Crystal record: HfWMo2N2 (P4mm)

HfWMo2N2 was derived from TiWMo2N2 (P4mm; itself made from TaMoN by substitution) by replacing Ti by Hf.

Method
We optimised the atoms and lattice with plane-wave PBE in VASP, keeping the symmetry. For comparison we relaxed it with the machine-learned potential SevenNet-0.

Computing times, on virtual CPUs of a shared server
Method | k-points | One run
PBE (VASP) | 12×12×5 | 1.8 min on 1 CPU
r2SCAN (VASP) | 12×12×5 | 2.1 min on 2 CPUs
SevenNet-0 | n/a | under 1 s on 1 CPU
One run is the wall time to compute the 6-atom cell from scratch, at fixed geometry with those k-points, plus any analysis of its bands, orbitals and charges, which differs between methods.

The plasma energy is the unscreened one, from the bands' slopes on the Fermi surface, which was sampled on a fine grid of its own, and not on the k-mesh. It is not the plasmon's energy, which is shifted by transitions between bands. Among metals that have been measured, Drude fits to optical data mostly come within 10% of such values for simple and noble metals. They are up to about 40% lower for transition metals and their compounds, and lower still for strongly correlated ones. The mean over directions is a root mean square, and can be far from the value in any one direction: here the values in the basal plane and along c differ by a factor of up to 2.0. Spin-orbit coupling can matter with Hf and W: in tests on metals with 5d elements, it lowered the plasma energy by 5% typically and 17% at most. The product ρλ of resistivity and mean free path follows from the Fermi surface alone, which was sampled on a fine grid of its own, and not on the k-mesh. It assumes one mean free path λ for all electrons, and gives neither ρ nor λ by itself. The smaller it is, the less resistivity a thin film's or wire's surfaces add. As a guide to real films it is rough: among metals that have been measured, fits to resistivity against thickness match it for some, and are larger for most, at times tenfold. The mean over directions is a harmonic one, and can be far from the value in any one direction: here the values in the basal plane and along c differ by a factor of up to 3.0. Spin-orbit coupling can matter with Hf and W: in tests on W and Pt, it raised ρλ by 10 to 25%.

Structure
The crystal is tetragonal (P4mm). Its primitive cell in fractional coordinates:
a, b, c = 3.115, 3.115, 7.81 Å; α, β, γ = 90°, 90°, 90°
N 0 0 0.3696
N 0.5 0.5 0.6197
Hf 0 0 0.6623
Mo 0.5 0.5 0.9094
Mo 0 0 0.1019
W 0.5 0.5 0.337

Properties
Formation energy (eV/atom): PBE gives −0.629, SevenNet-0 gives −0.617
Volume per atom (Å³): PBE gives 12.63, SevenNet-0 gives 12.64
Drude plasma energy (mean over directions), in eV: PBE gives 4.11
Resistivity times mean free path, ρλ (mean over directions), in 10⁻¹⁶ Ω m²: PBE gives 14.7

It has no band gap in PBE, and the states at the Fermi level are mainly Mo d and W d. Local-orbital PBEsol in the program SIESTA disagrees on the formation energy, giving −0.892 eV/atom.

Stability
At 0 K, SevenNet-0 finds no imaginary vibration in a supercell of 24 atoms.